W4AlN5 (Amm2)

This crystal was built from W4MoN5 (Amm2; itself made from WN by substitution) by replacing Mo by Al.

How was it computed?
VASP relaxed the cell in PBEsol, with PBE PAW potentials (N, Al, W_sv), a 520 eV cutoff, Gaussian smearing of 0.1 eV. A copy was also relaxed with the machine-learned potential MACE-MPA-0.

Computing times, on virtual CPUs of a shared Intel Xeon (Granite Rapids) server
Method | k-points | One run
PBEsol (VASP) | 11×12×11 | 98 s on 8 CPUs
MACE-MPA-0 | n/a | under 1 s on 1 CPU
One run is the wall time to compute the 10-atom cell from scratch, at fixed geometry with those k-points, plus any analysis of its bands, orbitals and charges, which differs between methods.

A machine-learned potential finds that this structure, once disturbed, distorts and gains at least 58 meV per atom. The density of states is a broadened average over interpolated bands, and can be 20% or more from the value at the Fermi level itself.

What does the calculation predict?
Property | Method and value
Formation energy (eV/atom) | PBEsol gives −0.416, MACE-MPA-0 gives −0.345
Volume per atom (Å³) | PBEsol gives 9.90, MACE-MPA-0 gives 9.66
Density of states at E_F (states/eV per atom) | PBEsol gives 0.34

It has no band gap in PBEsol, and the states at the Fermi level are mainly W d.

What is known of its stability?
At 0 K, MACE-MPA-0 finds it unstable against strain.

Where are the atoms?
The crystal is orthorhombic, Amm2 (No. 38), with a = 2.814 Å, b = 2.860 Å, c = 24.602 Å. Its sites are N 2a (0, 0, 0.5329), 2a (0, 0, 0.1355), 2a (0, 0, 0.7339), 2a (0, 0, 0.3320), 2a (0, 0, 0.9333); Al 2b (1/2, 0, 0.2008); W 2b (1/2, 0, 0.0015), 2b (1/2, 0, 0.5999), 2b (1/2, 0, 0.7989), 2b (1/2, 0, 0.3979).